Computed properties of BaSrSc4In2Ga2 (Amm2)

This crystal was built from BaMg2InGa (I4mm) by replacing 50% of the Ba by Sr in an ordered pattern, then replacing Mg by Sc.

We optimised the atoms and lattice with plane-wave r2SCAN, keeping the symmetry. For comparison we relaxed it with the hybrid HISS, PBEsol and the machine-learned potential PET-OMat-S.

Computing times, on virtual CPUs of a shared AMD EPYC server
Method | k-points | One run
r2SCAN | 5×5×5 | 1.7 min on 1 CPU
PBEsol | 5×5×5 | 64 s on 1 CPU
r2SCAN+rVV10+SOC | 5×5×5 | 78 s on 4 CPUs
HISS | 5×5×5 | 94 s on 6 CPUs
PET-OMat-S | n/a | under 1 s on 1 CPU
One run is the wall time to compute the 10-atom cell from scratch, at fixed geometry with those k-points, plus any analysis of its bands, orbitals and charges, which differs between methods.

HISS tends to make a metal's bands too wide and its moments too large, so a GGA is often nearer to measurement. HISS is a doubly range-separated hybrid on PBE, with exact exchange only at middle range. The density of states is a broadened average over interpolated bands, and can be 20% or more from the value at the Fermi level itself.

The crystal is orthorhombic, Amm2 (No. 38), with a = 6.611 Å, b = 6.618 Å, c = 12.884 Å. Its sites are Sc 8f (0.250, 0.250, 0.2626); Ga 2a (0, 0, 0.3886), 2b (1/2, 0, 0.8875); In 2b (1/2, 0, 0.1079), 2a (0, 0, 0.6067); Sr 2a (0, 0, 0.0007); Ba 2b (1/2, 0, 0.4989).

Property | r2SCAN | HISS | PBEsol | PET-OMat-S
Formation energy (eV/atom) | −0.368 | n/a | −0.296 | −0.273
Volume per atom (Å³) | 28.19 | 28.48 | 27.05 | 28.44
Bulk modulus (GPa) | n/a | n/a | 48 | 42
Density of states at E_F (states/eV per atom) | 1.02 | 0.69 | 1.20 | n/a
Shear modulus (GPa) | n/a | n/a | 22 | 16
Debye temperature from elasticity (K) | n/a | n/a | 239 | 208
Highest phonon at Γ (cm⁻¹) | 214 | n/a | 216 | 204

It has no band gap in r2SCAN. It has none in HISS either.

At 0 K, r2SCAN finds no imaginary vibration at the zone centre.